Computed properties of CdHg2STe2 (P3m1)

The starting structure is that of HgTe (F-43m), with 1/3 of the Te replaced by S and 1/3 of the Hg replaced by Cd in one ordered arrangement.

Method
GPAW relaxed the cell in PBE, with GPAW's PBE PAW data sets, plane waves to 550 eV, Gaussian smearing of 0.02 eV. A copy was also relaxed with the machine-learned potential PET-MAD-S 1.6.

Computing times, on virtual CPUs of a shared server
Method | k-points | One run
PBE (GPAW) | 7×7×2 | 3 min on 2 CPUs
PET-MAD-S 1.6 | n/a | under 1 s on 1 CPU
One run is the wall time to compute the 6-atom cell from scratch, at fixed geometry with those k-points, plus any analysis of its bands, orbitals and charges, which differs between methods.

The formation energy's elemental references include the S8 molecule.

Structure
The crystal is trigonal (P3m1). Its primitive cell in extended XYZ format, in Å:
6
Lattice="4.5314 0 0 -2.2657 3.9243 0 0 0 11.1243" pbc="T T T"
S 0 0 8.286
Cd 2.266 1.308 7.645
Te 2.266 1.308 4.78
Te 0 2.616 0.852
Hg 0 0 10.892
Hg 0 2.616 3.698

Cd has 3 S at 2.69 and 1 Te at 2.87 Å.

Properties
Formation energy (eV/atom): PBE gives −0.288, PET-MAD-S 1.6 gives −0.350
Volume per atom (Å³): PBE gives 32.97, PET-MAD-S 1.6 gives 32.05
Bulk modulus (GPa): PBE gives 39, PET-MAD-S 1.6 gives 43
Highest TO phonon at Γ (cm⁻¹): PBE gives 224, PET-MAD-S 1.6 gives 236

It has no band gap in PBE. The force field Stillinger-Weber disagrees on the highest TO phonon at Γ, giving 338 cm⁻¹.

Stability
At 0 K, PBE finds no imaginary vibration at the zone centre.